Relaxed structures: Mg3Y3Au2Ga

One point defect at a time was put into Mg3Y3Au2Ga: Y vacancy; Au-on-Y antisite; Ga interstitial. The perfect cell has 27 atoms. Its lattice was held, and the atoms relaxed.

A neutral Y vacancy in Mg3Y3Au2Ga (P-62m), 27-atom cell, relaxed in r2SCAN:
26
Lattice="7.6522 0 4.0243 -3.8261 6.627 4.0243 -3.8261 -6.627 4.0243" pbc="T T T"
Mg -1.01 1.749 1.826
Mg -0.895 -1.613 1.964
Mg 1.845 -0.032 1.964
Y -2.18 -3.846 4.006
Y 1.6 -2.771 3.97
Y -3.029 -0.017 4.032
Y 4.421 -0.035 4.006
Y 1.529 2.615 4.032
Y -2.246 3.891 3.987
Ga 0.051 -0.088 4.066
Au -0.08 -4.471 6.014
Au 3.912 -2.167 6.014
Mg -0.945 1.637 5.987
Au -3.813 2.197 5.99
Au 0.004 4.4 5.99
Au -3.704 -2.228 6.101
Au 3.781 2.094 6.101
Mg -0.831 -1.682 6.233
Mg 1.872 -0.121 6.233
Mg 2.711 -4.695 6.322
Y -3.181 0.018 8.049
Y 1.574 2.764 8.049
Ga -0.183 0.316 8.198
Mg -0.894 -1.712 9.915
Mg 1.929 -0.081 9.915
Ga 0.016 -0.028 11.948

A neutral Y vacancy in Mg3Y3Au2Ga (P-62m), 27-atom cell, relaxed in PBEsol:
26
Lattice="7.5775 0 3.9988 -3.7887 6.5623 3.9988 -3.7887 -6.5623 3.9988" pbc="T T T"
Mg -1.013 1.755 1.777
Mg -0.881 -1.61 1.943
Mg 1.835 -0.042 1.943
Y -2.223 3.851 3.944
Y -2.148 -3.81 3.974
Y 1.587 -2.749 3.953
Ga 0.056 -0.098 4.048
Y -2.974 -0.017 4.003
Y 4.374 -0.045 3.974
Y 1.502 2.567 4.003
Au -3.769 2.176 5.943
Au 0 4.352 5.943
Au -0.093 -4.431 5.987
Au -3.662 -2.205 6.049
Au 3.884 -2.135 5.987
Mg -0.943 1.633 5.951
Au 3.741 2.069 6.049
Mg -0.821 -1.679 6.227
Mg 1.865 -0.128 6.227
Mg 2.648 -4.587 6.349
Y -3.16 0.021 8
Y 1.562 2.747 8
Ga -0.208 0.36 8.187
Mg -0.888 -1.726 9.825
Mg 1.938 -0.094 9.825
Ga 0.023 -0.04 11.844

A neutral Au-on-Y antisite in Mg3Y3Au2Ga (P-62m), 27-atom cell, relaxed in r2SCAN:
27
Lattice="7.6522 0 4.0243 -3.8261 6.627 4.0243 -3.8261 -6.627 4.0243" pbc="T T T"
Mg -1.02 1.767 1.732
Mg -0.886 -1.62 1.982
Mg 1.846 -0.042 1.982
Y -2.239 3.878 3.949
Y -2.152 -3.89 4.001
Y 1.603 -2.777 3.996
Y 4.445 -0.081 4.001
Y -3.013 -0.025 4.035
Y 1.528 2.597 4.035
Ga 0.052 -0.09 4.088
Mg -0.951 1.647 5.98
Au -3.805 2.195 5.969
Au 0.002 4.393 5.969
Au -0.059 -4.475 6.056
Au -3.699 -2.255 6.063
Au 3.905 -2.186 6.056
Au 3.803 2.076 6.063
Mg -0.806 -1.691 6.308
Mg 1.868 -0.148 6.308
Mg 2.695 -4.668 6.413
Y -3.221 0.034 8.049
Y 1.581 2.806 8.049
Au 1.449 -2.51 8.073
Ga -0.236 0.408 8.224
Mg -0.823 -1.738 9.824
Mg 1.917 -0.156 9.824
Ga 0.044 -0.076 11.928

A neutral Au-on-Y antisite in Mg3Y3Au2Ga (P-62m), 27-atom cell, relaxed in PBEsol:
27
Lattice="7.5775 0 3.9988 -3.7887 6.5623 3.9988 -3.7887 -6.5623 3.9988" pbc="T T T"
Mg -1.016 1.761 1.715
Mg -0.885 -1.621 1.969
Mg 1.846 -0.044 1.969
Y -2.217 3.84 3.916
Y -2.133 -3.857 3.977
Y 1.584 -2.744 3.981
Y 4.407 -0.081 3.977
Y -2.983 -0.023 4.005
Y 1.511 2.572 4.005
Ga 0.045 -0.079 4.056
Mg -0.952 1.648 5.944
Au -3.771 2.175 5.93
Au 0.002 4.353 5.93
Au -0.055 -4.421 6.029
Au -3.673 -2.223 6.012
Au 3.857 -2.163 6.029
Au 3.762 2.069 6.012
Mg -0.813 -1.681 6.261
Mg 1.862 -0.137 6.261
Mg 2.676 -4.634 6.364
Au 1.455 -2.52 8.043
Y -3.188 0.039 7.999
Y 1.56 2.78 7.999
Ga -0.222 0.384 8.165
Mg -0.834 -1.73 9.772
Mg 1.916 -0.143 9.772
Ga 0.048 -0.083 11.856

A neutral Ga interstitial in Mg3Y3Au2Ga (P-62m), 27-atom cell, relaxed in r2SCAN:
{"group": "R3", "cell": {"a": 13.254, "c": 12.073}, "sites": [["Au", "3a", 0, 0, 0.2378], ["Au", "3a", 0, 0, 0.4942], ["Au", "3a", 0, 0, 0.8334], ["Au", "9b", 0.0003, 0.3378, 0.8352], ["Ga", "3a", 0, 0, 0.0424], ["Ga", "9b", 0.0057, 0.6712, 0.337], ["Mg", "9b", 0.1642, 0.7449, 0.1695], ["Mg", "9b", 0.1683, 0.7475, 0.5129], ["Mg", "9b", 0.1747, 0.7432, 0.8237], ["Y", "9b", 0.0571, 0.1902, 0.6696], ["Y", "9b", 0.0683, 0.212, 0.3453], ["Y", "9b", 0.0743, 0.2297, 0.9931]]}

A neutral Ga interstitial in Mg3Y3Au2Ga (P-62m), 27-atom cell, relaxed in PBEsol:
{"group": "R3", "cell": {"a": 13.125, "c": 11.996}, "sites": [["Au", "3a", 0, 0, 0.1671], ["Au", "3a", 0, 0, 0.5741], ["Au", "3a", 0, 0, 0.8259], ["Au", "9b", 0.0004, 0.3378, 0.1685], ["Ga", "3a", 0, 0, 0.3769], ["Ga", "9b", 0.0063, 0.6707, 0.6703], ["Mg", "9b", 0.166, 0.745, 0.5019], ["Mg", "9b", 0.1703, 0.7484, 0.8466], ["Mg", "9b", 0.1765, 0.7439, 0.1574], ["Y", "9b", 0.0575, 0.19, 0.0027], ["Y", "9b", 0.0695, 0.2143, 0.6783], ["Y", "9b", 0.0757, 0.2305, 0.3264]]}
